Crystal record: TmTa4Mn8 (I4/mmm)

The starting structure is that of TbV4Fe8 (I4/mmm), with Tb replaced by Tm, Fe replaced by Mn, and V replaced by Ta.

VASP relaxed the atoms and the lattice in PBE, with PBE PAW potentials (Mn_pv, Tm_3, Ta_pv), a 520 eV cutoff, Gaussian smearing of 0.1 eV and 6×6×6 k-points along the computed cell's own vectors. The spins are collinear and spin–orbit coupling is left out, so no moment has an orbital part. An atom's moment is the part within a sphere round it, so the atoms' moments needn't add up to the cell's. In a test, such moments on V to Ni lay typically 0.2 to 0.4 μB from measured ordered moments. In a test, a search of spin orders like the one below ended with antiparallel spins for three in four known antiferromagnets, and with parallel ones for seven in eight ferromagnets.

Computing times, on virtual CPUs of a shared Intel Xeon server
Method | k-points | Work | Runs | Total CPU time
PBE (VASP) | 6×6×6 | 1 cell of 13 atoms, relaxed | 9 | 9 h
A total includes any relaxation, mostly from another method's geometry, and further runs for band edges, spin states, other properties or references, whose cells and meshes can differ.

The 4f electrons of Tm are frozen in the core, as in Tm³⁺, so no computed moment includes theirs. By Hund's rules the free ion has 7 μB, from spin and orbit together, and a crystal's field can lower that. The PBE formation energy is against the pure elements, each relaxed by the same method, and has no fitted corrections. In a test on known compounds, such values lay typically 0.05 eV per atom from measured enthalpies, and over 0.18 in one case of ten. It doesn't show whether the crystal is stable against other compounds.

Net spin moment of the 13-atom cell, without the 4f electrons of Tm: PBE gives 0.01 μB
Formation energy: PBE gives −0.070 eV/atom
Volume: PBE gives 14.52 Å³ per atom

In PBE the state given has antiparallel spins that cancel, and no gap or one of under 0.1 eV. Its spins started with sizes of 4 μB on some of the Mn. The crystal was first relaxed from a start with parallel spins, and two other patterns of signs were then tried at that geometry. The lower lay 17 meV per atom of Mn below the first state, so it was relaxed in its turn and is the one given. The first had parallel spins, with a net moment of 5.98 μB for this cell. An order that wasn't tried may lie lower. The relaxation kept the symmetry of the atoms and their starting spins. Any distortions of under 0.02 Å were then averaged out.

The crystal is tetragonal (I4/mmm). Its 13-atom cell in fractional coordinates:
a, b, c = 6.722, 6.722, 6.722 Å; α, β, γ = 97.27°, 97.27°, 138.33°
Mn 0 0 0.5
Mn 0.5 0.5 0.5
Mn 0 0.5 0
Mn 0.5 0 0
Mn 0.2927 0.5 0.7927
Mn 0.7073 0.5 0.2073
Mn 0.5 0.7073 0.2073
Mn 0.5 0.2927 0.7927
Tm 0 0 0
Ta 0.3457 0 0.3457
Ta 0.6543 0 0.6543
Ta 0 0.6543 0.6543
Ta 0 0.3457 0.3457

Spin moments in μB, without the 4f electrons of Tm, in the same order of atoms:
PBE: 0.00 0.00 0.00 0.00 −1.95 −1.95 1.95 1.95 0.00 0.09 0.09 −0.09 −0.09